Relaxed structures: GaSe

Biaxial strain was applied to GaSe in the (0001) plane. Positive strain is tensile. The atoms and the rest of the lattice relaxed, so that the only stress is the imposed one.

GaSe (R3m), -1.6% biaxial strain in the (0001) plane, relaxed in PBE+D3(BJ) (GPAW):
{"group": "R3m", "cell": {"a": 3.719, "c": 24.039}, "sites": [["Ga", "3a", 0, 0, 0.0511], ["Ga", "3a", 0, 0, 0.9493], ["Se", "3a", 0, 0, 0.5654], ["Se", "3a", 0, 0, 0.7682]]}

GaSe (R3m), -0.8% biaxial strain in the (0001) plane, relaxed in PBE+D3(BJ) (GPAW):
{"group": "R3m", "cell": {"a": 3.75, "c": 23.922}, "sites": [["Ga", "3a", 0, 0, 0.0514], ["Ga", "3a", 0, 0, 0.949], ["Se", "3a", 0, 0, 0.5655], ["Se", "3a", 0, 0, 0.7681]]}

GaSe (R3m), +0.8% biaxial strain in the (0001) plane, relaxed in PBE+D3(BJ) (GPAW):
{"group": "R3m", "cell": {"a": 3.81, "c": 23.67}, "sites": [["Ga", "3a", 0, 0, 0.052], ["Ga", "3a", 0, 0, 0.9484], ["Se", "3a", 0, 0, 0.5656], ["Se", "3a", 0, 0, 0.768]]}

GaSe (R3m), +1.6% biaxial strain in the (0001) plane, relaxed in PBE+D3(BJ) (GPAW):
{"group": "R3m", "cell": {"a": 3.84, "c": 23.538}, "sites": [["Ga", "3a", 0, 0, 0.0523], ["Ga", "3a", 0, 0, 0.9481], ["Se", "3a", 0, 0, 0.5657], ["Se", "3a", 0, 0, 0.7679]]}

GaSe (R3m), +1.6% biaxial strain in the (0001) plane, other dimensions held, relaxed in PBE+D3(BJ) (GPAW):
{"group": "R3m", "cell": {"a": 3.84, "c": 23.799}, "sites": [["Ga", "3a", 0, 0, 0.0518], ["Ga", "3a", 0, 0, 0.9486], ["Se", "3a", 0, 0, 0.5666], ["Se", "3a", 0, 0, 0.7671]]}
